Relaxed structures: Ti2CuAl

One point defect at a time was put into Ti2CuAl: Cu-on-Al antisite; Cu vacancy; N interstitial. The perfect cell has 32 atoms. Its lattice was held, and the atoms relaxed.

A neutral Cu-on-Al antisite in Ti2CuAl (Pmmm), 32-atom cell, relaxed in PBE (Quantum ESPRESSO):
{"group": "Fmmm", "cell": {"a": 10.729, "b": 11.637, "c": 15.622}, "sites": [["Al", "4b", 0, 0, 0.5], ["Al", "8c", 0, 0.25, 0.25], ["Al", "8h", 0, 0.2496, 0.5], ["Al", "8i", 0, 0, 0.2497], ["Cu", "4a", 0, 0, 0], ["Cu", "8d", 0.25, 0, 0.25], ["Cu", "8e", 0.25, 0.25, 0], ["Cu", "8f", 0.25, 0.25, 0.25], ["Cu", "8g", 0.2486, 0, 0.5], ["Ti", "32p", 0.126, 0.1238, 0.1238], ["Ti", "32p", 0.1285, 0.1255, 0.3747]]}

A neutral Cu vacancy in Ti2CuAl (Pmmm), 32-atom cell, relaxed in PBE (Quantum ESPRESSO):
{"group": "Fmmm", "cell": {"a": 10.729, "b": 11.637, "c": 15.622}, "sites": [["Al", "8d", 0.25, 0, 0.25], ["Al", "8e", 0.25, 0.25, 0], ["Al", "8f", 0.25, 0.25, 0.25], ["Al", "8g", 0.2432, 0, 0], ["Cu", "4a", 0, 0, 0], ["Cu", "8c", 0, 0.25, 0.25], ["Cu", "8h", 0, 0.2399, 0], ["Cu", "8i", 0, 0, 0.2538], ["Ti", "32p", 0.1226, 0.1253, 0.3761], ["Ti", "32p", 0.123, 0.1258, 0.1264]]}

A neutral N interstitial in Ti2CuAl (Pmmm), 32-atom cell, relaxed in PBE (Quantum ESPRESSO):
{"group": "Fmmm", "cell": {"a": 10.729, "b": 11.637, "c": 15.622}, "sites": [["Al", "16j", 0.25, 0.25, 0.1255], ["Al", "16n", 0.2466, 0, 0.3741], ["Cu", "8i", 0, 0, 0.1316], ["Cu", "8i", 0, 0, 0.3739], ["Cu", "16m", 0, 0.2499, 0.3751], ["N", "4a", 0, 0, 0], ["Ti", "16o", 0.1191, 0.1247, 0.5], ["Ti", "16o", 0.1264, 0.1268, 0], ["Ti", "32p", 0.1229, 0.1257, 0.2496]]}
